Relaxed structures: Pb5SnS6

Films of Pb5SnS6 with (110) faces were cut to different thicknesses. Each has the bulk's composition, and bare surfaces. Indices refer to the conventional cell of the ordered crystal (P2/m). On the cubic axes of the simpler crystal in which Sn and Pb aren't told apart, (110) is of the type {211}. The in-plane lattice was held at the bulk's, and all atoms relaxed.

The (110) surface of Pb5SnS6 (P2/m), 3.6 Å film, relaxed in r2SCAN (VASP):
12
Lattice="10.3061 0.0034 0 -0.0067 8.4157 0 0 0 15.4325" pbc="T T F"
Pb 4.094 4.219 6.15
Pb 4.085 8.408 6.16
S 1.707 4.267 6.99
S 1.72 8.36 7.056
Pb 0.001 2.104 7.716
S 5.154 2.106 7.716
Sn -0.003 6.312 7.716
S 5.15 6.314 7.716
S 8.581 4.268 8.377
S 8.594 8.362 8.443
Pb 6.216 4.22 9.273
Pb 6.207 8.41 9.283

The (110) surface of Pb5SnS6 (P2/m), 3.6 Å film, relaxed in PBEsol (VASP):
12
Lattice="10.1745 0.0007 0 -0.0088 8.3091 0 0 0 15.4325" pbc="T T F"
Pb 4.058 4.162 6.142
Pb 4.051 8.302 6.15
S 1.652 4.213 6.915
S 1.669 8.254 6.986
Pb 0 2.078 7.716
S 5.087 2.078 7.716
Sn -0.004 6.232 7.716
S 5.083 6.233 7.716
S 8.497 4.211 8.447
S 8.514 8.252 8.517
Pb 6.115 4.164 9.282
Pb 6.108 8.303 9.29

The (110) surface of Pb5SnS6 (P2/m), 7.2 Å film, relaxed in r2SCAN (VASP):
24
Lattice="10.3061 0.0034 0 -0.0067 8.4157 0 0 0 19.0309" pbc="T T F"
S 8.891 4.292 6.379
S 8.883 8.335 6.381
Pb 3.007 4.252 7.039
Pb 2.955 8.375 7.059
Sn 10.142 6.308 7.322
Pb 10.204 2.113 7.394
S 4.522 2.087 7.761
S 4.555 6.336 7.759
Pb 6.949 8.407 8.436
Pb 6.913 4.221 8.457
S 1.748 0.032 9.53
S 8.502 2.141 9.54
S 1.806 4.176 9.491
S 8.56 6.285 9.501
Pb 3.395 2.096 10.574
Pb 3.353 6.326 10.594
S 5.787 4.23 11.27
S 5.746 8.396 11.272
Pb 0.104 4.204 11.637
Sn 0.167 0.009 11.709
Pb 7.302 2.065 11.992
Pb 7.347 6.358 11.972
S 1.419 6.398 12.65
S 1.417 2.025 12.652

The (110) surface of Pb5SnS6 (P2/m), 7.2 Å film, relaxed in PBEsol (VASP):
24
Lattice="10.1745 0.0007 0 -0.0088 8.3091 0 0 0 19.0309" pbc="T T F"
S 8.861 4.236 6.429
S 8.851 8.226 6.425
Pb 2.99 4.205 7.065
Pb 2.938 8.258 7.082
Pb 0.001 2.082 7.442
Sn 10.123 6.228 7.388
S 4.497 2.061 7.827
S 4.542 6.254 7.838
Pb 6.89 8.302 8.444
Pb 6.86 4.162 8.468
S 1.677 0.023 9.497
S 1.724 4.129 9.461
S 8.498 6.211 9.534
S 8.45 2.105 9.57
Pb 3.315 2.072 10.563
Pb 3.276 6.241 10.587
S 5.678 4.173 11.204
S 5.624 8.29 11.193
Sn 0.052 0.006 11.643
Pb -0.001 4.152 11.589
Pb 7.229 6.285 11.949
Pb 7.185 2.029 11.966
S 1.314 1.998 12.602
S 1.315 6.317 12.606

The (110) surface of Pb5SnS6 (P2/m), 10.8 Å film, relaxed in r2SCAN (VASP):
36
Lattice="10.3061 0.0034 0 -0.0067 8.4157 0 0 0 22.6294" pbc="T T F"
S 8.652 4.299 6.566
S 8.633 8.332 6.554
Pb 3.232 4.233 6.849
Pb 3.189 8.384 6.884
Sn 10.078 6.328 7.345
Pb 10.142 2.101 7.428
S 4.777 2.096 7.701
S 4.792 6.319 7.707
Pb 7.002 4.227 8.697
Pb 6.976 8.404 8.688
S 1.747 4.173 9.042
S 1.711 0.032 9.103
S 8.726 2.086 9.844
S 8.787 6.337 9.773
Pb 3.442 2.106 10.252
Pb 3.446 6.312 10.272
Sn 0.005 0.001 11.315
S 5.158 0.003 11.315
Pb 0.001 4.209 11.315
S 5.154 4.211 11.315
Pb 6.863 2.11 12.358
Pb 6.867 6.315 12.378
S 1.583 6.335 12.786
S 1.522 2.085 12.856
S 8.598 8.389 13.526
S 8.562 4.248 13.587
Pb 3.333 0.017 13.941
Pb 3.307 4.195 13.932
S 5.517 2.102 14.923
S 5.532 6.326 14.929
Pb 0.167 6.321 15.202
Sn 0.231 2.094 15.284
Pb 7.12 0.037 15.745
Pb 7.077 4.189 15.78
S 1.676 0.089 16.076
S 1.657 4.122 16.063

The (110) surface of Pb5SnS6 (P2/m), 10.8 Å film, relaxed in PBEsol (VASP):
36
Lattice="10.1745 0.0007 0 -0.0088 8.3091 0 0 0 22.6294" pbc="T T F"
S 8.571 4.242 6.629
S 8.55 8.224 6.614
Pb 3.177 4.182 6.873
Pb 3.131 8.266 6.907
Sn 10.009 6.246 7.438
Pb 10.048 2.071 7.478
S 4.721 2.066 7.72
S 4.752 6.235 7.727
Pb 6.892 4.165 8.73
Pb 6.865 8.299 8.717
S 1.66 0.015 9.124
S 1.697 4.135 9.064
S 8.648 6.257 9.832
S 8.602 2.053 9.887
Pb 3.382 2.078 10.263
Pb 3.387 6.23 10.281
Sn 0.005 0.001 11.315
S 5.092 0.001 11.315
Pb 0 4.156 11.315
S 5.088 4.156 11.315
Pb 6.788 2.082 12.348
Pb 6.793 6.234 12.366
S 1.573 6.259 12.742
S 1.527 2.055 12.797
S 8.515 8.297 13.506
S 8.479 4.177 13.565
Pb 3.31 0.013 13.912
Pb 3.283 4.147 13.9
S 5.423 2.077 14.903
S 5.454 6.246 14.909
Sn 0.166 2.066 15.191
Pb 0.127 6.241 15.152
Pb 7.044 0.046 15.722
Pb 6.998 4.13 15.756
S 1.625 0.088 16.015
S 1.605 4.07 16.001
